Relaxed structures: TiCu3O4

Hydrostatic pressure was applied to TiCu3O4. The atoms and the lattice relaxed at each pressure.

TiCu3O4 (P2/m), at 1.5 GPa, spin-polarized, relaxed in r2SCAN (VASP):
{"group": "P2/m", "cell": {"a": 5.41, "b": 2.95, "c": 6.001, "beta": 108.5}, "sites": [["Cu", "1a", 0, 0, 0], ["Cu", "1e", 0.5, 0.5, 0], ["Cu", "1g", 0.5, 0, 0.5], ["O", "2m", 0.0537, 0, 0.3103], ["O", "2n", 0.3861, 0.5, 0.6723], ["Ti", "1f", 0, 0.5, 0.5]]}

TiCu3O4 (P2/m), at 1.5 GPa, spin-polarized, relaxed in PBEsol (VASP):
{"group": "P2/m", "cell": {"a": 5.318, "b": 2.945, "c": 5.969, "beta": 107.5}, "sites": [["Cu", "1a", 0, 0, 0], ["Cu", "1e", 0.5, 0.5, 0], ["Cu", "1g", 0.5, 0, 0.5], ["O", "2m", 0.0595, 0, 0.3105], ["O", "2n", 0.3866, 0.5, 0.6761], ["Ti", "1f", 0, 0.5, 0.5]]}

TiCu3O4 (P2/m), at 3 GPa, spin-polarized, relaxed in r2SCAN (VASP):
{"group": "P2/m", "cell": {"a": 5.367, "b": 2.941, "c": 5.997, "beta": 108.4}, "sites": [["Cu", "1a", 0, 0, 0], ["Cu", "1e", 0.5, 0.5, 0], ["Cu", "1g", 0.5, 0, 0.5], ["O", "2m", 0.0549, 0, 0.3102], ["O", "2n", 0.3872, 0.5, 0.6733], ["Ti", "1f", 0, 0.5, 0.5]]}

TiCu3O4 (P2/m), at 3 GPa, spin-polarized, relaxed in PBEsol (VASP):
{"group": "P2/m", "cell": {"a": 5.254, "b": 2.939, "c": 5.961, "beta": 106.99}, "sites": [["Cu", "1a", 0, 0, 0], ["Cu", "1e", 0.5, 0.5, 0], ["Cu", "1g", 0.5, 0, 0.5], ["O", "2m", 0.0638, 0, 0.3108], ["O", "2n", 0.3866, 0.5, 0.6779], ["Ti", "1f", 0, 0.5, 0.5]]}

TiCu3O4 (P2/m), at 4.5 GPa, spin-polarized, relaxed in r2SCAN (VASP):
{"group": "P2/m", "cell": {"a": 5.326, "b": 2.932, "c": 5.994, "beta": 108.32}, "sites": [["Cu", "1a", 0, 0, 0], ["Cu", "1e", 0.5, 0.5, 0], ["Cu", "1g", 0.5, 0, 0.5], ["O", "2m", 0.0558, 0, 0.3101], ["O", "2n", 0.3884, 0.5, 0.6742], ["Ti", "1f", 0, 0.5, 0.5]]}

TiCu3O4 (P2/m), at 4.5 GPa, spin-polarized, relaxed in PBEsol (VASP):
{"group": "P2/m", "cell": {"a": 5.187, "b": 2.934, "c": 5.95, "beta": 106.36}, "sites": [["Cu", "1a", 0, 0, 0], ["Cu", "1e", 0.5, 0.5, 0], ["Cu", "1g", 0.5, 0, 0.5], ["O", "2m", 0.0694, 0, 0.3113], ["O", "2n", 0.3857, 0.5, 0.6798], ["Ti", "1f", 0, 0.5, 0.5]]}
